Relaxed structures: Mn3PtNi2Sb3

One point defect at a time was put into Mn3PtNi2Sb3: Mn vacancy (next to 4 Ni); Sb vacancy (next to 6 Mn, 1 Ni and 3 Pt); O interstitial. The perfect cell has 36 atoms. Its lattice was held, and the atoms relaxed.

A neutral Mn vacancy (next to 4 Ni) in Mn3PtNi2Sb3 (P3m1), 36-atom cell, spin-polarized, relaxed in PBEsol:
{"group": "P3m1", "cell": {"a": 8.364, "c": 10.328}, "sites": [["Mn", "1b", "1/3", "2/3", 0.9318], ["Mn", "1c", "2/3", "1/3", 0.5653], ["Mn", "3d", 0.0005, 0.5003, 0.2503], ["Mn", "3d", 0.1664, 0.3328, 0.5686], ["Mn", "3d", 0.3313, 0.1657, 0.9274], ["Ni", "1a", 0, 0, 0.0001], ["Ni", "1c", "2/3", "1/3", 0.3288], ["Ni", "3d", 0.0008, 0.5004, 0.0082], ["Ni", "3d", 0.1715, 0.343, 0.3301], ["Pt", "1b", "1/3", "2/3", 0.6664], ["Pt", "3d", 0.335, 0.1675, 0.6626], ["Sb", "1a", 0, 0, 0.7619], ["Sb", "1b", "1/3", "2/3", 0.4078], ["Sb", "1c", "2/3", "1/3", 0.0845], ["Sb", "3d", 0.1643, 0.3286, 0.0871], ["Sb", "3d", 0.3269, 0.1634, 0.4001], ["Sb", "3d", 0.5002, 0.0004, 0.7667]]}

A neutral Sb vacancy (next to 6 Mn, 1 Ni and 3 Pt) in Mn3PtNi2Sb3 (P3m1), 36-atom cell, spin-polarized, relaxed in PBEsol:
{"group": "P3m1", "cell": {"a": 8.364, "c": 10.328}, "sites": [["Mn", "1a", 0, 0, 0.5761], ["Mn", "1b", "1/3", "2/3", 0.2432], ["Mn", "1c", "2/3", "1/3", 0.927], ["Mn", "3d", 0.0026, 0.5013, 0.571], ["Mn", "3d", 0.1666, 0.3333, 0.9254], ["Mn", "3d", 0.3319, 0.166, 0.25], ["Ni", "1a", 0, 0, 0.333], ["Ni", "1b", "1/3", "2/3", 0.001], ["Ni", "3d", 0.0008, 0.5004, 0.3259], ["Ni", "3d", 0.3319, 0.1659, 0.0081], ["Pt", "1c", "2/3", "1/3", 0.6614], ["Pt", "3d", 0.1696, 0.3392, 0.6677], ["Sb", "1a", 0, 0, 0.0873], ["Sb", "1c", "2/3", "1/3", 0.4021], ["Sb", "3d", 0.0011, 0.5006, 0.0804], ["Sb", "3d", 0.1685, 0.337, 0.4063], ["Sb", "3d", 0.3362, 0.1681, 0.7663]]}

A neutral O interstitial in Mn3PtNi2Sb3 (P3m1), 36-atom cell, spin-polarized, relaxed in PBEsol:
{"group": "P3m1", "cell": {"a": 8.364, "c": 10.328}, "sites": [["Mn", "1a", 0, 0, 0.2882], ["Mn", "1b", "1/3", "2/3", 0.9227], ["Mn", "1c", "2/3", "1/3", 0.572], ["Mn", "3d", 0.0056, 0.5028, 0.2447], ["Mn", "3d", 0.1456, 0.2912, 0.5601], ["Mn", "3d", 0.3326, 0.1663, 0.9298], ["Ni", "1a", 0, 0, 0.021], ["Ni", "1c", "2/3", "1/3", 0.3175], ["Ni", "3d", 0.0018, 0.5009, 0.0055], ["Ni", "3d", 0.169, 0.3381, 0.3256], ["O", "1a", 0, 0, 0.4998], ["Pt", "1b", "1/3", "2/3", 0.6526], ["Pt", "3d", 0.3399, 0.1699, 0.6714], ["Sb", "1a", 0, 0, 0.7793], ["Sb", "1b", "1/3", "2/3", 0.403], ["Sb", "1c", "2/3", "1/3", 0.078], ["Sb", "3d", 0.009, 0.5045, 0.7644], ["Sb", "3d", 0.1668, 0.3337, 0.0843], ["Sb", "3d", 0.3509, 0.1755, 0.4012]]}
